Relaxed structures: Li3NbO4

In Li3NbO4, every Nb atom was replaced by V, Ta or Bi. Each began in the structure of Li3NbO4, and the atoms and the lattice relaxed within its symmetry.

Li3NbO4 (I-43m), relaxed in HSE06:
{"group": "I-43m", "cell": {"a": 8.389}, "sites": [["Li", "24g", 0.1059, 0.3788, 0.3788], ["Nb", "8c", 0.1403, 0.1403, 0.1403], ["O", "8c", 0.1127, 0.1127, 0.8873], ["O", "24g", 0.1228, 0.1228, 0.3613]]}

Li3NbO4 (I-43m), relaxed in PBEsol:
{"group": "I-43m", "cell": {"a": 8.38}, "sites": [["Li", "24g", 0.1071, 0.3785, 0.3785], ["Nb", "8c", 0.1403, 0.1403, 0.1403], ["O", "8c", 0.1135, 0.1135, 0.8865], ["O", "24g", 0.123, 0.123, 0.3629]]}

Li3NbO4 (I-43m), relaxed in r2SCAN+SOC:
{"group": "I-43m", "cell": {"a": 8.396}, "sites": [["Li", "24g", 0.1063, 0.3789, 0.3789], ["Nb", "8c", 0.1406, 0.1406, 0.1406], ["O", "8c", 0.1135, 0.1135, 0.8865], ["O", "24g", 0.123, 0.123, 0.3628]]}

Li3VO4 (I-43m), relaxed in HSE06:
{"group": "I-43m", "cell": {"a": 8.112}, "sites": [["Li", "24g", 0.1245, 0.3753, 0.3753], ["O", "8c", 0.1125, 0.1125, 0.8875], ["O", "24g", 0.1221, 0.1221, 0.3506], ["V", "8c", 0.1391, 0.1391, 0.1391]]}

Li3VO4 (I-43m), relaxed in PBEsol:
{"group": "I-43m", "cell": {"a": 8.1}, "sites": [["Li", "24g", 0.1221, 0.375, 0.375], ["O", "8c", 0.1129, 0.1129, 0.8871], ["O", "24g", 0.122, 0.122, 0.3533], ["V", "8c", 0.139, 0.139, 0.139]]}

Li3VO4 (I-43m), relaxed in r2SCAN:
{"group": "I-43m", "cell": {"a": 8.11}, "sites": [["Li", "24g", 0.1219, 0.3754, 0.3754], ["O", "8c", 0.113, 0.113, 0.887], ["O", "24g", 0.1222, 0.1222, 0.353], ["V", "8c", 0.1392, 0.1392, 0.1392]]}

Li3VO4 (I-43m), relaxed in r2SCAN+SOC:
{"group": "I-43m", "cell": {"a": 8.11}, "sites": [["Li", "24g", 0.1219, 0.3754, 0.3754], ["O", "8c", 0.113, 0.113, 0.887], ["O", "24g", 0.1222, 0.1222, 0.353], ["V", "8c", 0.1392, 0.1392, 0.1392]]}

Li3TaO4 (I-43m), relaxed in HSE06:
{"group": "I-43m", "cell": {"a": 8.409}, "sites": [["Li", "24g", 0.1025, 0.3788, 0.3788], ["O", "8c", 0.1117, 0.1117, 0.8883], ["O", "24g", 0.1228, 0.1228, 0.3617], ["Ta", "8c", 0.1399, 0.1399, 0.1399]]}

Li3TaO4 (I-43m), relaxed in PBEsol:
{"group": "I-43m", "cell": {"a": 8.395}, "sites": [["Li", "24g", 0.1043, 0.3785, 0.3785], ["O", "8c", 0.1125, 0.1125, 0.8875], ["O", "24g", 0.1229, 0.1229, 0.3629], ["Ta", "8c", 0.1399, 0.1399, 0.1399]]}

Li3TaO4 (I-43m), relaxed in r2SCAN+SOC:
{"group": "I-43m", "cell": {"a": 8.403}, "sites": [["Li", "24g", 0.1035, 0.3788, 0.3788], ["O", "8c", 0.1123, 0.1123, 0.8877], ["O", "24g", 0.123, 0.123, 0.3625], ["Ta", "8c", 0.1402, 0.1402, 0.1402]]}

Li3BiO4 (I-43m), relaxed in HSE06:
{"group": "I-43m", "cell": {"a": 8.662}, "sites": [["Bi", "8c", 0.1402, 0.1402, 0.1402], ["Li", "24g", 0.0967, 0.3819, 0.3819], ["O", "8c", 0.1132, 0.1132, 0.8868], ["O", "24g", 0.1216, 0.1216, 0.3698]]}

Li3BiO4 (I-43m), relaxed in PBEsol:
{"group": "I-43m", "cell": {"a": 8.686}, "sites": [["Bi", "8c", 0.1407, 0.1407, 0.1407], ["Li", "24g", 0.0984, 0.3816, 0.3816], ["O", "8c", 0.1155, 0.1155, 0.8845], ["O", "24g", 0.1223, 0.1223, 0.3722]]}

Li3BiO4 (I-43m), relaxed in r2SCAN:
{"group": "I-43m", "cell": {"a": 8.68}, "sites": [["Bi", "8c", 0.1408, 0.1408, 0.1408], ["Li", "24g", 0.0976, 0.3817, 0.3817], ["O", "8c", 0.1148, 0.1148, 0.8852], ["O", "24g", 0.1221, 0.1221, 0.3717]]}

Li3BiO4 (I-43m), relaxed in r2SCAN+SOC:
{"group": "I-43m", "cell": {"a": 8.676}, "sites": [["Bi", "8c", 0.1409, 0.1409, 0.1409], ["Li", "24g", 0.098, 0.3817, 0.3817], ["O", "8c", 0.1151, 0.1151, 0.8849], ["O", "24g", 0.1222, 0.1222, 0.3717]]}

Li3BiO4 (I-43m), held on the lattice of Li3NbO4, relaxed in HSE06:
{"group": "I-43m", "cell": {"a": 8.389}, "sites": [["Bi", "8c", 0.1423, 0.1423, 0.1423], ["Li", "24g", 0.0991, 0.3823, 0.3823], ["O", "8c", 0.1168, 0.1168, 0.8832], ["O", "24g", 0.1231, 0.1231, 0.3758]]}

Li3BiO4 (I-43m), held on the lattice of Li3NbO4, relaxed in PBEsol:
{"group": "I-43m", "cell": {"a": 8.38}, "sites": [["Bi", "8c", 0.1429, 0.1429, 0.1429], ["Li", "24g", 0.1013, 0.3822, 0.3822], ["O", "8c", 0.1197, 0.1197, 0.8803], ["O", "24g", 0.1213, 0.3762, 0.6238]]}

Li3BiO4 (I-43m), held on the lattice of Li3NbO4, relaxed in r2SCAN:
{"group": "I-43m", "cell": {"a": 8.396}, "sites": [["Bi", "8c", 0.1429, 0.1429, 0.1429], ["Li", "24g", 0.1003, 0.3823, 0.3823], ["O", "8c", 0.1185, 0.1185, 0.8815], ["O", "24g", 0.1224, 0.3765, 0.6235]]}

Li3BiO4 (I-43m), held on the lattice of Li3NbO4, relaxed in r2SCAN+SOC:
{"group": "I-43m", "cell": {"a": 8.396}, "sites": [["Bi", "8c", 0.1429, 0.1429, 0.1429], ["Li", "24g", 0.1006, 0.3822, 0.3822], ["O", "8c", 0.1188, 0.1188, 0.8812], ["O", "24g", 0.1224, 0.3765, 0.6235]]}
